Relaxed structures: TiN

The crystal structure of TiN was changed from rocksalt to NiAs type, R3m, P63/mmc or wurtzite. The composition was held, and the atoms and the lattice relaxed within each structure's symmetry.

TiN (Fm-3m), relaxed in MS-PBEl (VASP):
{"group": "Fm-3m", "cell": {"a": 4.25}, "sites": [["N", "4b", 0, 0, 0.5], ["Ti", "4a", 0, 0, 0]]}

TiN (P63/mmc), started as NiAs type, relaxed in SCAN (VASP):
{"group": "P6_3/mmc", "cell": {"a": 2.972, "c": 5.133}, "sites": [["N", "2c", "1/3", "2/3", 0.25], ["Ti", "2a", 0, 0, 0]]}

TiN (P63/mmc), started as NiAs type, relaxed in LDA (CP2K):
{"group": "P6_3/mmc", "cell": {"a": 2.918, "c": 5.106}, "sites": [["N", "2c", "1/3", "2/3", 0.25], ["Ti", "2a", 0, 0, 0]]}

TiN (R3m), relaxed in r2SCAN (our DFT code):
{"group": "R3m", "cell": {"a": 2.944, "c": 15.337}, "sites": [["N", "3a", 0, 0, 0.419], ["N", "3a", 0, 0, 0.5917], ["Ti", "3a", 0, 0, 0.0001], ["Ti", "3a", 0, 0, 0.1763]]}

TiN (R3m), relaxed in PBEsol (our DFT code):
{"group": "R3m", "cell": {"a": 2.923, "c": 15.253}, "sites": [["N", "3a", 0, 0, 0.409], ["N", "3a", 0, 0, 0.5804], ["Ti", "3a", 0, 0, 0.8233], ["Ti", "3a", 0, 0, 0]]}

TiN (R3m), relaxed in SCAN (VASP):
{"group": "R3m", "cell": {"a": 2.945, "c": 15.336}, "sites": [["N", "3a", 0, 0, 0.4188], ["N", "3a", 0, 0, 0.5919], ["Ti", "3a", 0, 0, 0.1765], ["Ti", "3a", 0, 0, 0]]}

TiN (R3m), relaxed in LDA (CP2K):
{"group": "R3m", "cell": {"a": 2.9, "c": 15.143}, "sites": [["N", "3a", 0, 0, 0.4196], ["N", "3a", 0, 0, 0.5909], ["Ti", "3a", 0, 0, 0.0002], ["Ti", "3a", 0, 0, 0.1766]]}

TiN (P63/mmc), started as P63/mmc, relaxed in SCAN (VASP):
{"group": "P6_3/mmc", "cell": {"a": 3.498, "c": 4.21}, "sites": [["N", "2d", "1/3", "2/3", 0.75], ["Ti", "2c", "1/3", "2/3", 0.25]]}

TiN (P63/mmc), started as P63/mmc, relaxed in LDA (CP2K):
{"group": "P6_3/mmc", "cell": {"a": 3.451, "c": 4.141}, "sites": [["N", "2d", "1/3", "2/3", 0.75], ["Ti", "2c", "1/3", "2/3", 0.25]]}

TiN (P63/mmc), started as wurtzite, relaxed in AM05 (VASP):
{"group": "P6_3/mmc", "cell": {"a": 3.474, "c": 4.179}, "sites": [["N", "2c", "1/3", "2/3", 0.25], ["Ti", "2d", "1/3", "2/3", 0.75]]}

TiN (P63/mmc), started as wurtzite, relaxed in MS-PBEl (VASP):
{"group": "P6_3/mmc", "cell": {"a": 3.516, "c": 4.223}, "sites": [["N", "2c", "1/3", "2/3", 0.25], ["Ti", "2d", "1/3", "2/3", 0.75]]}
